Relaxed structures: Nb5Te4

The amount of Al in Nb5Te4 was varied, by putting it in place of one Nb atom (7-fold site) in cells of 27, 18 and 9 atoms. In each cell the atoms and the lattice relaxed.

Nb5Te4 (I4/m), relaxed in r2SCAN:
{"group": "I4/m", "cell": {"a": 10.357, "c": 3.736}, "sites": [["Nb", "2a", 0, 0, 0], ["Nb", "8h", 0.1169, 0.8147, 0.5], ["Te", "8h", 0.0629, 0.2843, 0]]}

Al substituting for Nb (7-fold site) in Nb5Te4 (I4/m), 6.67% Al, relaxed in r2SCAN (doubtful: the cells may differ in a second way, such as a distortion that only some of them made, so their differences needn't come from the stated change):
27
Lattice="5.1383 4.9849 -6.1742 5.2021 -5.0511 -6.1742 -5.2021 5.0511 -6.1742" pbc="T T T"
Nb 4.172 3.335 -16.449
Te 5.918 2.186 -14.406
Te 2.314 4.331 -14.406
Te 2.859 0.678 -12.381
Nb 4.172 3.335 -12.364
Nb 3.362 6.041 -12.303
Te 0.63 7.142 -12.297
Nb 1.771 -1.047 -10.362
Nb 0.955 1.65 -10.372
Nb 8.564 0.99 -10.336
Te 5.832 2.091 -10.342
Te 2.27 4.282 -10.345
Nb 5.125 4.954 -10.254
Nb 6.209 -3.38 -8.232
Nb 0.029 0.025 -8.232
Te 2.847 0.798 -8.232
Te -0.732 2.833 -8.232
Al 4.14 3.302 -8.232
Nb -3.413 3.983 -8.232
Nb 3.381 6.032 -8.232
Te 4.478 -2.195 -6.201
Nb 5.125 4.954 -6.211
Nb 1.771 -1.047 -6.102
Nb 0.955 1.65 -6.092
Te 2.27 4.282 -6.119
Te 2.859 0.678 -4.084
Te -0.724 2.856 -4.09

Al substituting for Nb (7-fold site) in Nb5Te4 (I4/m), 6.67% Al, relaxed in PBEsol (doubtful: it relaxed to a cell whose proportions differ from the given one's by over 8%):
27
Lattice="5.1865 5.0335 -5.5385 5.2021 -5.0499 -5.5385 -5.2021 5.0499 -5.5385" pbc="T T T"
Te 5.846 2.043 -12.923
Te 2.191 4.514 -12.923
Nb 5.18 5.035 -12.923
Nb 3.937 3.117 -11.238
Te 2.935 0.544 -11.128
Nb -0.017 10.054 -11.071
Nb 3.275 6.283 -11.019
Te 0.593 7.135 -10.97
Nb 1.13 1.804 -9.393
Nb 8.477 1.233 -9.289
Te 5.795 2.085 -9.338
Te 2.309 4.352 -9.269
Nb 1.917 -1.176 -9.165
Nb 5.185 5.005 -9.237
Nb -1.265 8.167 -9.07
Nb 6.426 -3.155 -7.385
Te 2.912 0.877 -7.385
Te -0.591 2.891 -7.385
Al 4.203 3.35 -7.385
Nb -3.255 3.697 -7.385
Nb 3.239 6.238 -7.385
Te 4.543 -2.057 -5.599
Nb 1.917 -1.176 -5.605
Te 2.309 4.352 -5.5
Nb 1.13 1.804 -5.377
Te 2.935 0.544 -3.642
Te -0.659 2.993 -3.632

Al substituting for Nb (7-fold site) in Nb5Te4 (I4/m), 6.67% Al, relaxed in HSE06 (doubtful: the cells may differ in a second way, such as a distortion that only some of them made, so their differences needn't come from the stated change):
27
Lattice="5.0962 4.9237 -6.1504 5.167 -4.9967 -6.1504 -5.167 4.9967 -6.1504" pbc="T T T"
Nb 4.129 3.305 -16.408
Te 5.828 2.153 -14.351
Te 2.298 4.301 -14.351
Te 2.845 0.65 -12.331
Nb 4.129 3.305 -12.294
Te 0.603 7.04 -12.263
Nb 3.338 5.978 -12.235
Nb 1.76 -1.063 -10.328
Nb 8.505 0.981 -10.317
Nb 0.955 1.614 -10.336
Te 5.77 2.043 -10.288
Te 2.246 4.25 -10.276
Nb 5.083 4.89 -10.181
Nb 6.186 -3.346 -8.201
Nb 0.024 0.024 -8.201
Te 2.818 0.75 -8.201
Te -0.702 2.801 -8.201
Al 4.064 3.244 -8.201
Nb -3.362 3.939 -8.201
Nb 3.328 6.047 -8.201
Te 4.474 -2.155 -6.176
Nb 5.083 4.89 -6.22
Nb 1.76 -1.063 -6.073
Nb 0.955 1.614 -6.065
Te 2.246 4.25 -6.125
Te 2.845 0.65 -4.07
Te -0.693 2.842 -4.075

Al substituting for Nb (7-fold site) in Nb5Te4 (I4/m), 10% Al, relaxed in r2SCAN:
18
Lattice="-0.0542 0.0127 7.8185 -5.5003 -4.9037 1.9849 5.4869 -4.8942 -2.0008" pbc="T T T"
Nb 3.613 -3.878 -0.215
Te 0.914 -2.808 0.019
Te 2.524 -5.58 1.915
Nb -0.947 -1.583 1.906
Te -2.651 -4.192 1.961
Nb 0.894 -8.181 2.084
Nb 5.347 -4.97 2.069
Te -0.944 -6.972 3.917
Te 0.623 -2.994 3.894
Nb 3.382 -3.638 4.068
Nb -3.662 -5.968 4.169
Nb 0.968 -8.049 5.71
Te 2.485 -5.64 5.766
Te -2.518 -4.006 5.902
Al -0.953 -1.806 5.928
Nb -3.465 -6.057 7.598
Nb -0.046 0.006 7.65
Te -0.701 -6.839 7.806

Al substituting for Nb (7-fold site) in Nb5Te4 (I4/m), 10% Al, relaxed in PBEsol:
18
Lattice="-0.0534 0.0169 7.6508 -5.4204 -4.8368 1.9396 5.3984 -4.8197 -1.9606" pbc="T T T"
Nb 3.521 -3.771 -0.208
Te 0.848 -2.818 0.026
Te 2.459 -5.469 1.865
Te -2.579 -4.183 1.926
Nb -1.018 -1.649 1.868
Nb 0.925 -7.991 2.021
Nb 5.276 -4.885 1.98
Te -0.89 -6.819 3.821
Te 0.598 -2.98 3.804
Nb 3.34 -3.573 3.951
Nb -3.586 -5.923 4.053
Nb 0.979 -7.909 5.601
Te 2.397 -5.525 5.641
Te -2.451 -3.981 5.77
Al -0.975 -1.732 5.799
Nb -3.419 -6.011 7.462
Te -0.671 -6.7 7.63
Nb -5.46 -4.83 9.483

Al substituting for Nb (7-fold site) in Nb5Te4 (I4/m), 10% Al, relaxed in HSE06:
18
Lattice="-0.074 0.0135 7.7466 -5.5021 -4.8634 1.98 5.4703 -4.8337 -1.997" pbc="T T T"
Nb 3.605 -3.821 -0.238
Te 0.917 -2.78 0.02
Te 2.513 -5.513 1.884
Nb -0.941 -1.573 1.878
Nb 5.317 -4.909 2.04
Te -2.668 -4.159 1.954
Nb 0.866 -8.094 2.077
Te -0.97 -6.895 3.888
Te 0.592 -2.983 3.865
Nb 3.337 -3.57 4.029
Nb -3.671 -5.938 4.158
Nb 0.948 -7.955 5.643
Te 2.447 -5.568 5.699
Te -2.53 -3.978 5.855
Al -0.987 -1.793 5.882
Nb -3.474 -6.014 7.528
Te -0.721 -6.754 7.73
Nb -5.57 -4.848 9.548

Al substituting for Nb (7-fold site) in Nb5Te4 (I4/m), 20% Al, relaxed in r2SCAN:
9
Lattice="0 0 3.7744 5.5727 4.8449 -1.8872 -5.5815 4.8558 -1.8872" pbc="T T T"
Te -2.661 5.725 -1.887
Al -0.942 7.919 -1.887
Te -0.801 2.948 0
Nb -3.52 3.719 0
Nb 3.559 6.009 0
Te 0.815 6.727 0
Nb -0.065 9.602 0
Nb 0.963 1.719 1.887
Te 2.609 4.135 1.887

Al substituting for Nb (7-fold site) in Nb5Te4 (I4/m), 20% Al, relaxed in PBEsol:
9
Lattice="0 0 3.6771 5.5983 4.7655 -1.8386 -5.5886 4.7549 -1.8386" pbc="T T T"
Te -2.689 5.591 -1.839
Al -0.943 7.732 -1.839
Te -0.777 2.97 0
Nb -3.494 3.585 0
Nb 3.577 5.953 0
Te 0.831 6.545 0
Nb -0.048 9.416 0
Nb 0.959 1.734 1.839
Te 2.632 4.075 1.839

Al substituting for Nb (7-fold site) in Nb5Te4 (I4/m), 20% Al, relaxed in HSE06:
9
Lattice="0 0 3.7079 5.5882 4.7837 -1.854 -5.5959 4.7933 -1.854" pbc="T T T"
Te -2.703 5.646 -1.854
Al -0.953 7.781 -1.854
Te -0.788 2.965 0
Nb -3.488 3.623 0
Nb 3.561 5.975 0
Te 0.822 6.606 0
Nb -0.065 9.467 0
Nb 0.942 1.728 1.854
Te 2.634 4.093 1.854
